Relaxed structures: FeRh4ZnIn2

One point defect at a time was put into FeRh4ZnIn2: Rh vacancy; In vacancy (site 1 of 2). The perfect cell has 32 atoms. Its lattice was held, and the atoms relaxed.

FeRh4ZnIn2 (P4/mmm), spin-polarized, relaxed in r2SCAN:
{"group": "P4/mmm", "cell": {"a": 4.386, "c": 6.198}, "sites": [["Fe", "1a", 0, 0, 0], ["In", "1b", 0, 0, 0.5], ["In", "1c", 0.5, 0.5, 0], ["Rh", "4i", 0, 0.5, 0.248], ["Zn", "1d", 0.5, 0.5, 0.5]]}

A neutral Rh vacancy in FeRh4ZnIn2 (P4/mmm), 32-atom cell, spin-polarized, relaxed in r2SCAN:
{"group": "Imm2", "cell": {"a": 8.771, "b": 8.771, "c": 12.395}, "sites": [["Fe", "4d", 0, 0.2472, 0.4989], ["Fe", "4d", 0, 0.2489, 0.9993], ["In", "4c", 0.238, 0.5, 0.006], ["In", "4c", 0.2498, 0, 0.9999], ["In", "4d", 0, 0.2494, 0.7501], ["In", "4d", 0, 0.2618, 0.2443], ["Rh", "2a", 0, 0, 0.1262], ["Rh", "2a", 0, 0, 0.3767], ["Rh", "2a", 0, 0, 0.6226], ["Rh", "2a", 0, 0, 0.8766], ["Rh", "2b", 0, 0.5, 0.3784], ["Rh", "2b", 0, 0.5, 0.6245], ["Rh", "2b", 0, 0.5, 0.8742], ["Rh", "8e", 0.2478, 0.2487, 0.3757], ["Rh", "8e", 0.2489, 0.2526, 0.6238], ["Zn", "4c", 0.2477, 0, 0.2511], ["Zn", "4c", 0.2496, 0, 0.75]]}

A neutral Rh vacancy in FeRh4ZnIn2 (P4/mmm), 32-atom cell, spin-polarized, relaxed in PBEsol:
{"group": "Imm2", "cell": {"a": 8.721, "b": 8.721, "c": 12.34}, "sites": [["Fe", "4c", 0.2472, 0, 0.2489], ["Fe", "4c", 0.2486, 0, 0.7496], ["In", "4c", 0.2368, 0.5, 0.4935], ["In", "4c", 0.2493, 0, 0.5003], ["In", "4d", 0, 0.2492, 0.7494], ["In", "4d", 0, 0.2641, 0.2571], ["Rh", "2a", 0, 0, 0.1273], ["Rh", "2a", 0, 0, 0.3719], ["Rh", "2a", 0, 0, 0.6264], ["Rh", "2a", 0, 0, 0.8765], ["Rh", "2b", 0, 0.5, 0.1237], ["Rh", "2b", 0, 0.5, 0.6292], ["Rh", "2b", 0, 0.5, 0.874], ["Rh", "8e", 0.2465, 0.252, 0.8737], ["Rh", "8e", 0.2478, 0.2473, 0.1258], ["Zn", "4d", 0, 0.2477, 0.0012], ["Zn", "4d", 0, 0.2502, 0.4998]]}

A neutral In vacancy (site 1 of 2) in FeRh4ZnIn2 (P4/mmm), 32-atom cell, spin-polarized, relaxed in r2SCAN:
{"group": "I4/mmm", "cell": {"a": 8.771, "c": 12.395}, "sites": [["Fe", "4d", 0, 0.5, 0.25], ["Fe", "4e", 0, 0, 0.2449], ["In", "2b", 0, 0, 0.5], ["In", "4c", 0, 0.5, 0], ["In", "8f", 0.25, 0.25, 0.25], ["Rh", "16n", 0, 0.2415, 0.1225], ["Rh", "16n", 0, 0.25, 0.3744], ["Zn", "8h", 0.2454, 0.2454, 0]]}

A neutral In vacancy (site 1 of 2) in FeRh4ZnIn2 (P4/mmm), 32-atom cell, spin-polarized, relaxed in PBEsol:
{"group": "I4/mmm", "cell": {"a": 8.721, "c": 12.34}, "sites": [["Fe", "4d", 0, 0.5, 0.25], ["Fe", "4e", 0, 0, 0.2452], ["In", "2b", 0, 0, 0.5], ["In", "4c", 0, 0.5, 0], ["In", "8f", 0.25, 0.25, 0.25], ["Rh", "16n", 0, 0.2398, 0.1217], ["Rh", "16n", 0, 0.2502, 0.374], ["Zn", "8h", 0.2464, 0.2464, 0]]}
